AgAuI2 (P3m1)

The starting structure is that of AgI (P6_3mc), with half of the Ag replaced by Au in one ordered arrangement.

The geometry is from PBE+D3(BJ) (VASP, 450 eV cutoff) under symmetry constraints. Single-point runs followed with the hybrid PBE0@PBE (GPAW) and r2SCAN+D4 (VASP). Values from the machine-learned potential PET-OMat-S+D3(BJ) follow a separate relaxation.

Computing times, on virtual CPUs of a shared server
Method | k-points | One run
PBE+D3(BJ) (VASP) | 7×7×2 | not given
r2SCAN+D4 (VASP) | 7×7×2 | not given
PBE0@PBE (GPAW) | 4×4×1 | 75 s on 2 CPUs
PET-OMat-S+D3(BJ) | n/a | under 1 s on 1 CPU
One run is the wall time to compute the 8-atom cell from scratch, at fixed geometry with those k-points, plus any analysis of its bands, orbitals and charges, which differs between methods.

A machine-learned potential finds that this structure, once disturbed, distorts and gains at least 40 meV per atom. Spin-orbit coupling is left out of the properties listed below, though the crystal holds I. The formation energy's elemental references include the I2 molecule.

Band gap (eV): PBE+D3(BJ) gives 0.70, PBE0@PBE gives 2.30, r2SCAN+D4 gives 1.04
Formation energy (eV/atom): PBE+D3(BJ) gives −0.229, PET-OMat-S+D3(BJ) gives −0.236
Volume per atom (Å³): PBE+D3(BJ) gives 30.35, PET-OMat-S+D3(BJ) gives 30.41
Harmonic-mean electron mass (m_e): PBE+D3(BJ) gives 0.174

In PBE+D3(BJ) the gap is indirect; the valence edge is mainly I p and Au d; the conduction edge is mainly I p, Au s and I s.

At 0 K, PET-OMat-S+D3(BJ) finds it unstable, with imaginary vibration at the zone centre (down to 43i cm⁻¹).

The crystal is trigonal (P3m1). Its primitive cell in POSCAR format:
AgAuI2
1.0
4.3704 0 0
-2.1852 3.7849 0
0 0 14.68
Ag I Au
2 4 2
Direct
0.3333 0.6667 0.9273
0 0 0.8233
0 0 0.0199
0.6667 0.3333 0.2269
0.3333 0.6667 0.7302
0 0 0.5224
0 0 0.3284
0.6667 0.3333 0.4216